Trigonal Mn5Te6 from first principles

This crystal was modelled from Co5Te6 (R-3) by replacing Co by Mn.

Method
Our DFT code relaxed the cell in PBEsol, with our DFT code's soft PAW datasets, plane waves to 420 eV, Gaussian smearing of 0.1 eV. A copy was also relaxed with the hybrid HSE06 (our DFT code) and the machine-learned potential PET-OMat-S.

Computing times, on virtual CPUs of a shared AMD EPYC server
Method | k-points | One run
PBEsol (our DFT code) | 6×6×6 | 2 min on 1 CPU
r2SCAN (our DFT code) | 6×6×6 | 78 s on 2 CPUs
TM (VASP) | 6×6×6 | not given
HSE06 (our DFT code) | 6×6×6 | 72 s on 16 CPUs
PET-OMat-S | n/a | under 1 s on 1 CPU
PBEsol+DMFT (w2dynamics) | 6×6×6 | not given
One run is the wall time to compute the 11-atom cell from scratch, at fixed geometry with those k-points, plus any analysis of its bands, orbitals and charges, which differs between methods. DMFT's k-points and times are for primitive cells, which can have fewer atoms, and one run covers its bands and all the iterations of its loop.

The formation energy's elemental references include antiferromagnetic fcc Mn. HSE06 tends to make a metal's bands too wide and its moments too large, so a GGA is often nearer to measurement. The density of states is a broadened average over interpolated bands, and can be 20% or more from the value at the Fermi level itself. Bulk Mn5Te6 was computed with parallel spins. At its relaxed geometry under PBEsol, the lower of two antiparallel starts ends within 15 meV per magnetic atom, so the true order is left open.

Properties
Property | PBEsol | HSE06 | PET-OMat-S
Formation energy (eV/atom) | −0.079 | n/a | −0.182
Spin moment per atom (μB) | 1.52 | 2.09 | n/a
Volume per atom (Å³) | 21.33 | n/a | 23.87
Bulk modulus (GPa) | 40 | n/a | 39
Density of states within 0.4 eV of E_F (states/eV per atom) | 0.90 | 0.35 | n/a
Shear modulus (GPa) | 32 | n/a | 23

It has no band gap in PBEsol, and the states at the Fermi level are mainly Mn d. It has none in HSE06 either. Dynamical mean-field theory (PBEsol+DMFT in w2dynamics; U = 6 eV and J = 0.76 eV on Mn d; a static U of 2 eV on Te p) describes the paramagnet at 600 K. Such results depend on U and J, and some true Mott insulators stay metals. The paramagnet is a bad metal, in which d electrons of Mn scatter too strongly to form quasiparticles, so it has no mass enhancement. It has unscreened d moments of up to 3.4 μB.

Stability
At 0 K, PBEsol finds no imaginary vibration at the zone centre.

Structure
The crystal is trigonal (R-3). Its primitive cell in POSCAR format:
Mn5Te6
1.0
3.4552 1.9949 5.6739
-3.4552 1.9949 5.6739
0 -3.9898 5.6739
Mn Te
5 6
Direct
0 0 0
0.1666 0.1666 0.1666
0.8334 0.8334 0.8334
0.3283 0.3283 0.3283
0.6717 0.6717 0.6717
0.7423 0.0955 0.4167
0.2577 0.9045 0.5833
0.4167 0.7423 0.0955
0.5833 0.2577 0.9045
0.0955 0.4167 0.7423
0.9045 0.5833 0.2577